Relaxed structures: Cr2MoVN4

In Cr2MoVN4, every Cr atom was replaced by Al, Si or Ti. Each began in the structure of Cr2MoVN4, and the atoms and the lattice relaxed within its symmetry.

Al2MoVN4 (P3m1), unstable to distortion according to a learned potential, relaxed in PBEsol (our DFT code):
{"group": "P3m1", "cell": {"a": 2.818, "c": 10.391}, "sites": [["Al", "1a", 0, 0, 0.2496], ["Al", "1a", 0, 0, 0.4904], ["Mo", "1a", 0, 0, 0.7467], ["N", "1b", "1/3", "2/3", 0.1346], ["N", "1b", "1/3", "2/3", 0.3833], ["N", "1c", "2/3", "1/3", 0.6117], ["N", "1c", "2/3", "1/3", 0.8796], ["V", "1a", 0, 0, 0.0041]]}

Al2MoVN4 (P3m1), unstable to distortion according to a learned potential, relaxed in TM (VASP):
{"group": "P3m1", "cell": {"a": 2.824, "c": 10.45}, "sites": [["Al", "1a", 0, 0, 0.2507], ["Al", "1a", 0, 0, 0.49], ["Mo", "1a", 0, 0, 0.7457], ["N", "1b", "1/3", "2/3", 0.1373], ["N", "1b", "1/3", "2/3", 0.3836], ["N", "1c", "2/3", "1/3", 0.6091], ["N", "1c", "2/3", "1/3", 0.8789], ["V", "1a", 0, 0, 0.0048]]}

Al2MoVN4 (P3m1), unstable to distortion according to a learned potential, relaxed in HSE06 (our DFT code):
{"group": "P3m1", "cell": {"a": 2.811, "c": 10.371}, "sites": [["Al", "1a", 0, 0, 0.2492], ["Al", "1a", 0, 0, 0.4897], ["Mo", "1a", 0, 0, 0.7464], ["N", "1b", "1/3", "2/3", 0.1363], ["N", "1b", "1/3", "2/3", 0.3839], ["N", "1c", "2/3", "1/3", 0.6122], ["N", "1c", "2/3", "1/3", 0.878], ["V", "1a", 0, 0, 0.0043]]}

Si2MoVN4 (P3m1), unstable to distortion according to a learned potential, relaxed in PBEsol (our DFT code):
{"group": "P3m1", "cell": {"a": 2.801, "c": 12.004}, "sites": [["Mo", "1a", 0, 0, 0.7503], ["N", "1b", "1/3", "2/3", 0.0967], ["N", "1b", "1/3", "2/3", 0.4659], ["N", "1c", "2/3", "1/3", 0.6411], ["N", "1c", "2/3", "1/3", 0.8682], ["Si", "1a", 0, 0, 0.188], ["Si", "1a", 0, 0, 0.5161], ["V", "1a", 0, 0, 0.9736]]}

Si2MoVN4 (P3m1), unstable to distortion according to a learned potential, relaxed in TM (VASP):
{"group": "P3m1", "cell": {"a": 2.807, "c": 11.939}, "sites": [["Mo", "1a", 0, 0, 0.7488], ["N", "1b", "1/3", "2/3", 0.1023], ["N", "1b", "1/3", "2/3", 0.4617], ["N", "1c", "2/3", "1/3", 0.6371], ["N", "1c", "2/3", "1/3", 0.8676], ["Si", "1a", 0, 0, 0.1935], ["Si", "1a", 0, 0, 0.5126], ["V", "1a", 0, 0, 0.9764]]}

Si2MoVN4 (P3m1), unstable to distortion according to a learned potential, relaxed in HSE06 (our DFT code):
{"group": "P3m1", "cell": {"a": 2.794, "c": 12.758}, "sites": [["Mo", "1a", 0, 0, 0.7539], ["N", "1b", "1/3", "2/3", 0.0826], ["N", "1b", "1/3", "2/3", 0.487], ["N", "1c", "2/3", "1/3", 0.652], ["N", "1c", "2/3", "1/3", 0.8617], ["Si", "1a", 0, 0, 0.1659], ["Si", "1a", 0, 0, 0.5319], ["V", "1a", 0, 0, 0.965]]}

Ti2MoVN4 (P3m1), spin-polarized, relaxed in r2SCAN (our DFT code):
{"group": "P3m1", "cell": {"a": 2.864, "c": 10.773}, "sites": [["Mo", "1a", 0, 0, 0.7533], ["N", "1b", "1/3", "2/3", 0.1195], ["N", "1b", "1/3", "2/3", 0.3747], ["N", "1c", "2/3", "1/3", 0.6255], ["N", "1c", "2/3", "1/3", 0.88], ["Ti", "1a", 0, 0, 0.2469], ["Ti", "1a", 0, 0, 0.4958], ["V", "1a", 0, 0, 0.0044]]}

Ti2MoVN4 (P3m1), spin-polarized, relaxed in PBEsol (our DFT code):
{"group": "P3m1", "cell": {"a": 2.828, "c": 10.787}, "sites": [["Mo", "1a", 0, 0, 0.7529], ["N", "1b", "1/3", "2/3", 0.1198], ["N", "1b", "1/3", "2/3", 0.3736], ["N", "1c", "2/3", "1/3", 0.6265], ["N", "1c", "2/3", "1/3", 0.8798], ["Ti", "1a", 0, 0, 0.2477], ["Ti", "1a", 0, 0, 0.4954], ["V", "1a", 0, 0, 0.0044]]}

Ti2MoVN4 (P3m1), spin-polarized, relaxed in HSE06 (our DFT code) (doubtful):
{"group": "P3m1", "cell": {"a": 2.877, "c": 10.701}, "sites": [["Mo", "1a", 0, 0, 0.7521], ["N", "1b", "1/3", "2/3", 0.1207], ["N", "1b", "1/3", "2/3", 0.3766], ["N", "1c", "2/3", "1/3", 0.6275], ["N", "1c", "2/3", "1/3", 0.8735], ["Ti", "1a", 0, 0, 0.2482], ["Ti", "1a", 0, 0, 0.4944], ["V", "1a", 0, 0, 0.007]]}

Ti2MoVN4 (P3m1), held on the lattice of Cr2MoVN4, relaxed in r2SCAN (our DFT code):
{"group": "P3m1", "cell": {"a": 2.76, "c": 10.529}, "sites": [["Mo", "1a", 0, 0, 0.7527], ["N", "1b", "1/3", "2/3", 0.1211], ["N", "1b", "1/3", "2/3", 0.3732], ["N", "1c", "2/3", "1/3", 0.6235], ["N", "1c", "2/3", "1/3", 0.8821], ["Ti", "1a", 0, 0, 0.2478], ["Ti", "1a", 0, 0, 0.4948], ["V", "1a", 0, 0, 0.0047]]}

Ti2MoVN4 (P3m1), held on the lattice of Cr2MoVN4, relaxed in PBEsol (our DFT code):
{"group": "P3m1", "cell": {"a": 2.737, "c": 10.505}, "sites": [["Mo", "1a", 0, 0, 0.7527], ["N", "1b", "1/3", "2/3", 0.1211], ["N", "1b", "1/3", "2/3", 0.3725], ["N", "1c", "2/3", "1/3", 0.6244], ["N", "1c", "2/3", "1/3", 0.8818], ["Ti", "1a", 0, 0, 0.2478], ["Ti", "1a", 0, 0, 0.4949], ["V", "1a", 0, 0, 0.0048]]}

Ti2MoVN4 (P3m1), held on the lattice of Cr2MoVN4, relaxed in TM (VASP):
{"group": "P3m1", "cell": {"a": 2.755, "c": 10.596}, "sites": [["Mo", "1a", 0, 0, 0.7526], ["N", "1b", "1/3", "2/3", 0.1212], ["N", "1b", "1/3", "2/3", 0.3729], ["N", "1c", "2/3", "1/3", 0.6242], ["N", "1c", "2/3", "1/3", 0.8814], ["Ti", "1a", 0, 0, 0.2479], ["Ti", "1a", 0, 0, 0.4951], ["V", "1a", 0, 0, 0.0047]]}

Ti2MoVN4 (P3m1), held on the lattice of Cr2MoVN4, relaxed in HSE06 (our DFT code):
{"group": "P3m1", "cell": {"a": 2.736, "c": 10.488}, "sites": [["Mo", "1a", 0, 0, 0.7526], ["N", "1b", "1/3", "2/3", 0.1216], ["N", "1b", "1/3", "2/3", 0.3733], ["N", "1c", "2/3", "1/3", 0.624], ["N", "1c", "2/3", "1/3", 0.8811], ["Ti", "1a", 0, 0, 0.2478], ["Ti", "1a", 0, 0, 0.495], ["V", "1a", 0, 0, 0.0047]]}
